Computed properties of Mn3Se2 (P4mm)

This crystal was derived from Cu3Te2 (P4mm) by replacing Te by Se, then replacing Cu by Mn.

Method
Structure relaxed by PBEsol in the program VASP. Relaxed separately: the machine-learned potential PET-OMat-S.

Computing times, on virtual CPUs of a shared server
Method | k-points | Work | Runs | Total CPU time
PBEsol (VASP) | 9×9×6 | 5 cells of 5 atoms, relaxed | 51 | 2.3 h
PET-OMat-S | n/a | 5 cells of 5 atoms, relaxed, some with phonons and elastic constants | 128 | 0.8 min
This crystal was computed as one of a series. A total includes any relaxation, mostly from another method's geometry, and further runs for band edges, spin states, other properties or references, whose cells and meshes can differ.

The formation energy's elemental references include antiferromagnetic fcc Mn. The density of states is a broadened average over interpolated bands, and can be 20% or more from the value at the Fermi level itself. Bulk Mn3Se2 was computed with parallel spins. At its relaxed geometry under PBEsol, the lower of two antiparallel starts ends about 30 meV per magnetic atom higher, and no other order was tried.

Structure
data_Mn3Se2
_symmetry_space_group_name_H-M 'P4mm'
_symmetry_Int_Tables_number 99
_cell_length_a 3.602
_cell_length_b 3.602
_cell_length_c 5.807
_cell_angle_alpha 90
_cell_angle_beta 90
_cell_angle_gamma 90
loop_
_atom_site_label
_atom_site_fract_x
_atom_site_fract_y
_atom_site_fract_z
Mn1 0 0.5 0.9867
Mn2 0 0 0.3033
Se1 0 0 0.7204
Se2 0.5 0.5 0.2728

Properties
Property | PBEsol | PET-OMat-S
Formation energy (eV/atom) | −0.153 | −0.166
Spin moment per atom (μB) | 1.17 | n/a
Volume per atom (Å³) | 15.07 | 16.63
Bulk modulus (GPa) | n/a | 52
Density of states at E_F (states/eV per atom) | 0.75 | n/a

It has no band gap in PBEsol, and the states at the Fermi level are mainly Mn d. Local-orbital PBE in the program CP2K disagrees on the spin moment per atom, giving 1.81 μB.

Stability
At 0 K, PET-OMat-S finds no imaginary vibration in a supercell of 40 atoms.